Relaxed structures: SrSnO3

Shear strain was applied to SrSnO3 between [001] and [100]. The strain is the decrease of the right angle between them, in hundredths of a radian. Only the atoms relaxed in the strained cells.

SrSnO3 (Imma), relaxed in MS-B86bl (VASP):
{"group": "Imma", "cell": {"a": 5.778, "b": 8.141, "c": 5.821}, "sites": [["O", "4e", 0, 0.25, 0.0741], ["O", "8g", 0.25, 0.0409, 0.75], ["Sn", "4a", 0, 0, 0], ["Sr", "4e", 0, 0.25, 0.508]]}

SrSnO3 (Imma), +2.25% shear strain between [001] and [100], relaxed in r2SCAN (our DFT code):
{"group": "C2/m", "cell": {"a": 8.027, "b": 8.05, "c": 5.718, "beta": 134.12}, "sites": [["O", "4g", 0, 0.2025, 0], ["O", "4h", 0, 0.2188, 0.5], ["O", "4i", 0.1781, 0.5, 0.9454], ["Sn", "4e", 0.25, 0.25, 0], ["Sr", "4i", 0.2433, 0, 0.4947]]}

SrSnO3 (Imma), +2.25% shear strain between [001] and [100], relaxed in PBEsol (our DFT code):
{"group": "C2/m", "cell": {"a": 8.022, "b": 8.043, "c": 5.711, "beta": 134.09}, "sites": [["O", "4g", 0, 0.1986, 0], ["O", "4h", 0, 0.2121, 0.5], ["O", "4i", 0.1702, 0.5, 0.9346], ["Sn", "4e", 0.25, 0.25, 0], ["Sr", "4i", 0.2409, 0, 0.4922]]}

SrSnO3 (Imma), +2.25% shear strain between [001] and [100], relaxed in MS-B86bl (VASP):
{"group": "C2/m", "cell": {"a": 8.109, "b": 8.14, "c": 5.778, "beta": 134.14}, "sites": [["O", "4g", 0, 0.2024, 0], ["O", "4h", 0, 0.2168, 0.5], ["O", "4i", 0.1767, 0.5, 0.9417], ["Sn", "4e", 0.25, 0.25, 0], ["Sr", "4i", 0.2425, 0, 0.4937]]}

SrSnO3 (Imma), +2.25% shear strain between [001] and [100], relaxed in LDA (SIESTA):
{"group": "C2/m", "cell": {"a": 7.999, "b": 8.018, "c": 5.675, "beta": 133.9}, "sites": [["O", "4g", 0, 0.1939, 0], ["O", "4h", 0, 0.2103, 0.5], ["O", "4i", 0.1663, 0.5, 0.9351], ["Sn", "4e", 0.25, 0.25, 0], ["Sr", "4i", 0.241, 0, 0.4932]]}

SrSnO3 (Imma), +4.5% shear strain between [001] and [100], relaxed in r2SCAN (our DFT code):
{"group": "C2/m", "cell": {"a": 7.935, "b": 8.05, "c": 5.719, "beta": 133.47}, "sites": [["O", "4g", 0, 0.1968, 0], ["O", "4h", 0, 0.2295, 0.5], ["O", "4i", 0.182, 0.5, 0.965], ["Sn", "4e", 0.25, 0.25, 0], ["Sr", "4i", 0.2451, 0, 0.4964]]}

SrSnO3 (Imma), +4.5% shear strain between [001] and [100], relaxed in PBEsol (our DFT code):
{"group": "C2/m", "cell": {"a": 7.931, "b": 8.043, "c": 5.712, "beta": 133.44}, "sites": [["O", "4g", 0, 0.1931, 0], ["O", "4h", 0, 0.2199, 0.5], ["O", "4i", 0.1721, 0.5, 0.9495], ["Sn", "4e", 0.25, 0.25, 0], ["Sr", "4i", 0.2421, 0, 0.4939]]}

SrSnO3 (Imma), +4.5% shear strain between [001] and [100], relaxed in MS-B86bl (VASP):
{"group": "C2/m", "cell": {"a": 8.017, "b": 8.14, "c": 5.779, "beta": 133.49}, "sites": [["O", "4g", 0, 0.197, 0], ["O", "4h", 0, 0.2258, 0.5], ["O", "4i", 0.1796, 0.5, 0.9586], ["Sn", "4e", 0.25, 0.25, 0], ["Sr", "4i", 0.244, 0, 0.4954]]}

SrSnO3 (Imma), +4.5% shear strain between [001] and [100], relaxed in LDA (SIESTA):
{"group": "C2/m", "cell": {"a": 7.908, "b": 8.018, "c": 5.677, "beta": 133.24}, "sites": [["O", "4g", 0, 0.1884, 0], ["O", "4h", 0, 0.2188, 0.5], ["O", "4i", 0.1684, 0.5, 0.9507], ["Sn", "4e", 0.25, 0.25, 0], ["Sr", "4i", 0.2424, 0, 0.4948]]}

SrSnO3 (Imma), +6.75% shear strain between [001] and [100], relaxed in r2SCAN (our DFT code):
{"group": "C2/m", "cell": {"a": 7.844, "b": 8.05, "c": 5.721, "beta": 132.82}, "sites": [["O", "4g", 0, 0.1923, 0], ["O", "4h", 0, 0.2405, 0.5], ["O", "4i", 0.1873, 0.5, 0.9834], ["Sn", "4e", 0.25, 0.25, 0], ["Sr", "4i", 0.2474, 0, 0.4972]]}

SrSnO3 (Imma), +6.75% shear strain between [001] and [100], relaxed in PBEsol (our DFT code):
{"group": "C2/m", "cell": {"a": 7.839, "b": 8.043, "c": 5.714, "beta": 132.78}, "sites": [["O", "4g", 0, 0.1884, 0], ["O", "4h", 0, 0.2292, 0.5], ["O", "4i", 0.1757, 0.5, 0.9655], ["Sn", "4e", 0.25, 0.25, 0], ["Sr", "4i", 0.2443, 0, 0.4956]]}

SrSnO3 (Imma), +6.75% shear strain between [001] and [100], relaxed in MS-B86bl (VASP):
{"group": "C2/m", "cell": {"a": 7.925, "b": 8.14, "c": 5.781, "beta": 132.84}, "sites": [["O", "4g", 0, 0.1923, 0], ["O", "4h", 0, 0.2368, 0.5], ["O", "4i", 0.1848, 0.5, 0.9775], ["Sn", "4e", 0.25, 0.25, 0], ["Sr", "4i", 0.2463, 0, 0.4968]]}

SrSnO3 (Imma), +6.75% shear strain between [001] and [100], relaxed in r2SCAN+D3(BJ)-ATM (our DFT code):
{"group": "C2/m", "cell": {"a": 7.828, "b": 8.032, "c": 5.708, "beta": 132.81}, "sites": [["O", "4g", 0, 0.1917, 0], ["O", "4h", 0, 0.2422, 0.5], ["O", "4i", 0.188, 0.5, 0.9863], ["Sn", "4e", 0.25, 0.25, 0], ["Sr", "4i", 0.2479, 0, 0.4975]]}

SrSnO3 (Imma), +6.75% shear strain between [001] and [100], relaxed in LDA (SIESTA):
{"group": "C2/m", "cell": {"a": 7.817, "b": 8.018, "c": 5.678, "beta": 132.59}, "sites": [["O", "4g", 0, 0.1836, 0], ["O", "4h", 0, 0.2281, 0.5], ["O", "4i", 0.1716, 0.5, 0.9653], ["Sn", "4e", 0.25, 0.25, 0], ["Sr", "4i", 0.2444, 0, 0.4959]]}
